Relaxed structures: ZrTiO4

In ZrTiO4, every Ti atom was replaced by Si, Ge or Hf. Each began in the structure of ZrTiO4, and the atoms and the lattice relaxed within its symmetry.

ZrSiO4 (P-4m2), unstable to distortion according to a learned potential, relaxed in PBE (Quantum ESPRESSO) (doubtful):
{"group": "P-4m2", "cell": {"a": 3.326, "c": 5.766}, "sites": [["O", "2g", 0, 0.5, 0.3233], ["O", "2g", 0, 0.5, 0.8775], ["Si", "1a", 0, 0, 0], ["Zr", "1c", 0.5, 0.5, 0.5]]}

ZrGeO4 (P-4m2), held on the lattice of ZrTiO4, relaxed in PBE (Quantum ESPRESSO):
{"group": "P-4m2", "cell": {"a": 3.514, "c": 5.28}, "sites": [["Ge", "1a", 0, 0, 0], ["O", "2g", 0, 0.5, 0.3179], ["O", "2g", 0, 0.5, 0.8379], ["Zr", "1c", 0.5, 0.5, 0.5]]}
